Relaxed structures: Cu2HgGeS3Te

In Cu2HgGeS3Te, one Te atom in 4 was replaced by P, Sb or Bi. All runs used one cell of 32 atoms, in which the atoms and the lattice relaxed.

Cu2HgGeS3Te (Cm), relaxed in PBEsol:
{"group": "Cm", "cell": {"a": 7.966, "b": 7.943, "c": 6.644, "beta": 125.51}, "sites": [["Cu", "4b", 0.497, 0.278, 0.9991], ["Ge", "2a", 0.0366, 0, 0.5363], ["Hg", "2a", 0.0118, 0.5, 0.533], ["S", "2a", 0.1182, 0, 0.2596], ["S", "4b", 0.1525, 0.2271, 0.7978], ["Te", "2a", 0.141, 0.5, 0.2313]]}

P substituting for Te in Cu2HgGeS3Te (Cm), 1 in 4, relaxed in r2SCAN:
32
Lattice="7.9969 0 -0.0573 -3.8961 7.9157 5.4392 -3.8961 -7.9157 5.4392" pbc="T T T"
Ge 6.048 0 2.611
Hg 1.777 0 2.782
S 4.17 0 3.891
S 0.202 -3.925 3.985
S 0.202 3.925 3.985
Te 3.894 -3.98 4.121
Te 3.894 3.98 4.121
P -0.21 0 4.172
Cu 0.042 -1.97 5.224
Cu 0.042 1.97 5.224
Cu 0.157 -5.69 5.447
Cu 4.09 -1.731 5.359
Cu 4.09 1.731 5.359
Cu 0.157 5.69 5.447
Cu -3.829 -6.179 5.479
Cu -3.829 6.179 5.479
S -1.914 -2.155 6.5
S 2.053 -1.762 6.462
S 2.053 1.762 6.462
S -1.914 2.155 6.5
S 2.153 -6.163 6.554
S -1.854 -5.752 6.582
S -1.854 5.752 6.582
S 2.153 6.163 6.554
Ge -1.985 -3.942 7.921
Hg 2.175 -3.94 7.893
Ge 2.022 0 7.889
Ge -1.985 3.942 7.921
Hg 2.175 3.94 7.893
Hg -1.82 0 7.951
S 0.316 0 9.384
Te -4.001 0 9.605

P substituting for Te in Cu2HgGeS3Te (Cm), 1 in 4, relaxed in PBEsol:
32
Lattice="7.9119 0 -0.0589 -3.856 7.8398 5.4143 -3.856 -7.8398 5.4143" pbc="T T T"
Ge 5.982 0 2.615
Hg 1.74 0 2.71
S 4.087 0 3.877
S 0.172 -3.891 3.988
S 0.172 3.891 3.988
Te 3.86 -3.939 4.121
Te 3.86 3.939 4.121
P -0.187 0 4.175
Cu 0.06 -1.968 5.211
Cu 0.06 1.968 5.211
Cu 4.05 -1.702 5.338
Cu 4.05 1.702 5.338
Cu 0.165 -5.632 5.431
Cu 0.165 5.632 5.431
Cu -3.786 -6.127 5.457
Cu -3.786 6.127 5.457
S -1.885 -2.114 6.442
S 2.036 -1.765 6.412
S 2.036 1.765 6.412
S -1.885 2.114 6.442
S 2.134 -6.087 6.511
S -1.829 -5.719 6.535
S -1.829 5.719 6.535
S 2.134 6.087 6.511
Hg 2.148 -3.897 7.844
Hg 2.148 3.897 7.844
Ge -1.973 -3.9 7.89
Hg -1.815 0 7.893
Ge 1.991 0 7.857
Ge -1.973 3.9 7.89
S 0.278 0 9.355
Te -3.954 0 9.583

Sb substituting for Te in Cu2HgGeS3Te (Cm), 1 in 4, spin-polarized, relaxed in r2SCAN:
32
Lattice="8.0731 0 -0.0246 -3.9108 7.9716 5.4628 -3.9108 -7.9716 5.4628" pbc="T T T"
Ge 6.027 0 2.549
Hg 1.958 0 2.68
S 4.237 0 3.941
S 0.201 -3.96 3.984
S 0.201 3.96 3.984
Te 3.907 -3.991 4.151
Te 3.907 3.991 4.151
Sb -0.13 0 4.318
Cu 0.139 -5.731 5.435
Cu -3.882 -1.754 5.431
Cu -3.882 1.754 5.431
Cu 0.139 5.731 5.435
Cu -3.885 -6.206 5.468
Cu 0.167 -2.252 5.497
Cu 0.167 2.252 5.497
Cu -3.885 6.206 5.468
S 2.14 -6.199 6.54
S 2.14 6.199 6.54
S -1.887 -5.782 6.553
S -1.903 -2.198 6.574
S 2.171 -1.799 6.572
S 2.171 1.799 6.572
S -1.903 2.198 6.574
S -1.887 5.782 6.553
Ge -1.977 -4.014 7.957
Hg 2.201 -4.05 7.992
Hg -1.787 0 8.019
Ge 2.069 0 7.968
Ge -1.977 4.014 7.957
Hg 2.201 4.05 7.992
S 0.351 0 9.449
Te -4.013 0 9.63

Sb substituting for Te in Cu2HgGeS3Te (Cm), 1 in 4, spin-polarized, relaxed in PBEsol (doubtful):
32
Lattice="7.9805 0 -0.0325 -3.8713 7.8884 5.4468 -3.8713 -7.8884 5.4468" pbc="T T T"
Hg 1.897 0 2.62
Ge 5.952 0 2.557
S 4.139 0 3.929
S 0.16 -3.927 3.99
S 0.16 3.927 3.99
Te 3.867 -3.944 4.157
Te 3.867 3.944 4.157
Sb -0.123 0 4.339
Cu 0.137 -5.664 5.43
Cu -3.823 -1.719 5.419
Cu -3.823 1.719 5.419
Cu 0.137 5.664 5.43
Cu -3.844 -6.148 5.452
Cu 0.183 -2.244 5.478
Cu 0.183 2.244 5.478
Cu -3.844 6.148 5.452
S 2.116 -6.118 6.505
S -1.868 -5.746 6.52
S -1.861 -2.158 6.522
S 2.16 -1.799 6.527
S 2.16 1.799 6.527
S -1.861 2.158 6.522
S -1.868 5.746 6.52
S 2.116 6.118 6.505
Ge -1.976 -3.965 7.943
Hg 2.154 -3.994 7.937
Hg -1.789 0 7.949
Ge -1.976 3.965 7.943
Hg 2.154 3.994 7.937
Ge 2.033 0 7.95
S 0.302 0 9.429
Te -3.956 0 9.624

Bi substituting for Te in Cu2HgGeS3Te (Cm), 1 in 4, relaxed in r2SCAN:
32
Lattice="8.085 0 -0.0206 -3.9138 7.986 5.4712 -3.9138 -7.986 5.4712" pbc="T T T"
Ge 6.042 0 2.551
Hg 1.963 0 2.67
S 4.247 0 3.944
S 0.193 -3.981 3.973
S 0.193 3.981 3.973
Te 3.908 -3.994 4.159
Te 3.908 3.994 4.159
Bi -0.119 0 4.429
Cu 0.125 -5.741 5.437
Cu -3.869 -1.754 5.429
Cu -3.869 1.754 5.429
Cu 0.125 5.741 5.437
Cu -3.901 -6.217 5.466
Cu -3.901 6.217 5.466
Cu 0.211 -2.378 5.571
Cu 0.211 2.378 5.571
S 2.131 -6.217 6.534
S 2.131 6.217 6.534
S -1.901 -5.79 6.55
S -1.884 -2.213 6.581
S 2.198 -1.808 6.594
S 2.198 1.808 6.594
S -1.884 2.213 6.581
S -1.901 5.79 6.55
Hg 2.192 -4.093 8.003
Ge -1.979 -4.029 7.967
Hg -1.793 0 8.022
Ge 2.075 0 7.987
Ge -1.979 4.029 7.967
Hg 2.192 4.093 8.003
S 0.35 0 9.461
Te -4.015 0 9.64

Bi substituting for Te in Cu2HgGeS3Te (Cm), 1 in 4, relaxed in PBEsol:
32
Lattice="7.9901 0 -0.0271 -3.8723 7.8974 5.4565 -3.8723 -7.8974 5.4565" pbc="T T T"
Hg 1.906 0 2.614
Ge 5.966 0 2.56
S 4.148 0 3.932
S 0.144 -3.938 3.973
S 0.144 3.938 3.973
Te 3.863 -3.949 4.17
Te 3.863 3.949 4.17
Bi -0.11 0 4.458
Cu 0.125 -5.663 5.429
Cu -3.801 -1.719 5.413
Cu -3.801 1.719 5.413
Cu 0.125 5.663 5.429
Cu -3.856 -6.159 5.455
Cu -3.856 6.159 5.455
Cu 0.23 -2.385 5.572
Cu 0.23 2.385 5.572
S 2.108 -6.133 6.501
S -1.878 -5.757 6.519
S -1.844 -2.172 6.535
S 2.195 -1.804 6.547
S 2.195 1.804 6.547
S -1.844 2.172 6.535
S -1.878 5.757 6.519
S 2.108 6.133 6.501
Hg 2.129 -4.026 7.939
Hg 2.129 4.026 7.939
Ge -1.975 -3.985 7.956
Hg -1.787 0 7.956
Ge 2.042 0 7.976
Ge -1.975 3.985 7.956
S 0.305 0 9.444
Te -3.952 0 9.636
